Relaxed structures: Al2Se3

Hydrostatic pressure was applied to Al2Se3. The atoms and the lattice relaxed at each pressure.

Al2Se3 (Pna21), at 1.5 GPa, relaxed in r2SCAN (VASP):
{"group": "Pna2_1", "cell": {"a": 6.425, "b": 11.128, "c": 11.875}, "sites": [["Al", "4a", 0.1544, 0.3367, 0.1936], ["Al", "4a", 0.1657, 0.0283, 0.9817], ["Al", "4a", 0.1683, 0.6597, 0.0106], ["Al", "4a", 0.1701, 0.343, 0.7786], ["Se", "4a", 0.0036, 0.1839, 0.6347], ["Se", "4a", 0.0047, 0.1538, 0.139], ["Se", "4a", 0.0373, 0.4919, 0.6303], ["Se", "4a", 0.1532, 0.681, 0.3811], ["Se", "4a", 0.1627, 0.0084, 0.391], ["Se", "4a", 0.1683, 0.34, 0.3971]]}

Al2Se3 (Pna21), at 1.5 GPa, relaxed in PBEsol (VASP):
{"group": "Pna2_1", "cell": {"a": 6.415, "b": 11.059, "c": 11.812}, "sites": [["Al", "4a", 0.1536, 0.3354, 0.1905], ["Al", "4a", 0.1617, 0.024, 0.9816], ["Al", "4a", 0.1675, 0.3415, 0.7792], ["Al", "4a", 0.1681, 0.6607, 0.01], ["Se", "4a", 0.0004, 0.8198, 0.1346], ["Se", "4a", 0.008, 0.1477, 0.1418], ["Se", "4a", 0.0374, 0.4903, 0.6296], ["Se", "4a", 0.1525, 0.683, 0.3863], ["Se", "4a", 0.1657, 0.0099, 0.3883], ["Se", "4a", 0.1684, 0.3383, 0.396]]}

Al2Se3 (Pna21), at 3 GPa, relaxed in r2SCAN (VASP):
{"group": "Pna2_1", "cell": {"a": 6.398, "b": 11.031, "c": 11.793}, "sites": [["Al", "4a", 0.1556, 0.3372, 0.1926], ["Al", "4a", 0.1638, 0.0242, 0.984], ["Al", "4a", 0.1693, 0.3429, 0.7807], ["Al", "4a", 0.1693, 0.6607, 0.01], ["Se", "4a", 0.0013, 0.8199, 0.1337], ["Se", "4a", 0.0056, 0.1535, 0.1382], ["Se", "4a", 0.0351, 0.4903, 0.6306], ["Se", "4a", 0.1558, 0.6793, 0.382], ["Se", "4a", 0.1631, 0.0092, 0.3897], ["Se", "4a", 0.1674, 0.3389, 0.3962]]}

Al2Se3 (Pna21), at 3 GPa, relaxed in PBEsol (VASP):
{"group": "Pna2_1", "cell": {"a": 6.381, "b": 10.983, "c": 11.717}, "sites": [["Al", "4a", 0.1538, 0.3352, 0.1884], ["Al", "4a", 0.1607, 0.0216, 0.9823], ["Al", "4a", 0.1668, 0.3408, 0.7802], ["Al", "4a", 0.1681, 0.6615, 0.0094], ["Se", "4a", 0.0016, 0.822, 0.1346], ["Se", "4a", 0.0093, 0.1459, 0.1425], ["Se", "4a", 0.0365, 0.4892, 0.6298], ["Se", "4a", 0.1532, 0.6826, 0.3881], ["Se", "4a", 0.1668, 0.0099, 0.3877], ["Se", "4a", 0.168, 0.3376, 0.3947]]}

Al2Se3 (Pna21), at 6 GPa, relaxed in r2SCAN (VASP):
{"group": "Pna2_1", "cell": {"a": 6.341, "b": 10.892, "c": 11.642}, "sites": [["Al", "4a", 0.1569, 0.3378, 0.1908], ["Al", "4a", 0.1617, 0.0187, 0.987], ["Al", "4a", 0.1687, 0.3425, 0.7835], ["Al", "4a", 0.1707, 0.6618, 0.0093], ["Se", "4a", 0.0067, 0.8248, 0.133], ["Se", "4a", 0.007, 0.1532, 0.1368], ["Se", "4a", 0.0325, 0.488, 0.6312], ["Se", "4a", 0.1587, 0.6772, 0.3838], ["Se", "4a", 0.1629, 0.0105, 0.3875], ["Se", "4a", 0.1656, 0.3374, 0.3949]]}

Al2Se3 (Pna21), at 6 GPa, relaxed in PBEsol (VASP):
{"group": "Pna2_1", "cell": {"a": 6.315, "b": 10.868, "c": 11.546}, "sites": [["Al", "4a", 0.153, 0.3343, 0.1847], ["Al", "4a", 0.16, 0.0184, 0.9825], ["Al", "4a", 0.167, 0.3395, 0.7814], ["Al", "4a", 0.1677, 0.6625, 0.0089], ["Se", "4a", 0.0013, 0.8244, 0.1356], ["Se", "4a", 0.0107, 0.1426, 0.1433], ["Se", "4a", 0.0358, 0.4878, 0.6302], ["Se", "4a", 0.1521, 0.6827, 0.392], ["Se", "4a", 0.1675, 0.3363, 0.3927], ["Se", "4a", 0.1682, 0.0103, 0.3864]]}
